Relaxed structures: InFeO3

In InFeO3, one Fe atom in 8 was replaced by Mn or Co. All runs used one cell of 40 atoms, in which the atoms and the lattice relaxed.

Mn substituting for Fe in InFeO3 (R32), 1 in 8, spin-polarized, relaxed in PBE (VASP):
40
Lattice="4.7735 -0.0159 -6.1906 4.7501 -5.3321 3.0635 -4.7348 -5.3278 -3.0794" pbc="T T T"
O 2.43 -8.855 -6.25
In -0.806 -5.354 -6.169
Fe 3.249 -5.34 -6.21
O 2.419 -3.524 -6.235
O 4.761 -9.923 -4.905
O 4.786 -4.601 -4.901
Fe 1.564 -7.995 -4.652
In 5.609 -8.001 -4.66
Fe 1.553 -2.691 -4.65
O 2.399 -6.201 -4.628
O 0.025 -4.168 -4.645
In 5.634 -2.694 -4.65
O 2.401 -0.898 -4.612
O 0.031 -7.254 -3.35
O 2.408 -8.938 -3.127
Mn -3.31 -5.323 -3.094
In 0.845 -5.331 -3.091
In 3.93 -5.335 -3.116
Fe 7.965 -5.339 -3.103
O 2.387 -3.618 -3.107
O -2.399 -3.611 -3.03
O 4.774 -7.255 -2.879
O 4.781 -1.936 -2.878
In -0.805 -7.999 -1.57
Fe 3.23 -8.019 -1.579
O -2.384 -6.223 -1.624
O 2.384 -6.215 -1.6
O 4.782 -4.181 -1.571
Fe 3.228 -2.659 -1.565
O 2.376 -0.865 -1.61
In -0.83 -2.663 -1.548
O 0.097 -9.922 -1.296
O 0.027 -4.568 -1.302
O 4.74 -7.266 -0.275
O 0.002 -6.829 -0.025
In 5.609 -5.359 -0.046
Fe 1.553 -5.331 -0.024
O 0.08 -1.468 -0.017
O 2.412 -3.553 0.052
O 2.404 -6.275 1.523

Co substituting for Fe in InFeO3 (R32), 1 in 8, spin-polarized, relaxed in PBE (VASP):
{"group": "R3", "cell": {"a": 10.675, "c": 14.244}, "sites": [["Co", "3a", 0, 0, 0.1052], ["Fe", "3a", 0, 0, 0.8939], ["Fe", "9b", 0.0013, 0.5004, 0.8922], ["Fe", "9b", 0.1668, 0.3338, 0.4411], ["In", "3a", 0, 0, 0.3915], ["In", "3a", 0, 0, 0.6082], ["In", "9b", 0.1667, 0.3339, 0.9418], ["In", "9b", 0.1669, 0.8331, 0.7253], ["O", "9b", 0.0006, 0.8597, 0.0004], ["O", "9b", 0.0039, 0.1701, 0.8337], ["O", "9b", 0.0041, 0.6706, 0.8334], ["O", "9b", 0.0269, 0.8337, 0.3332], ["O", "9b", 0.0269, 0.3338, 0.3334], ["O", "9b", 0.1633, 0.0006, 0.4999], ["O", "9b", 0.1653, 0.4951, 0.8333], ["O", "9b", 0.1663, 0.693, 0.3329]]}
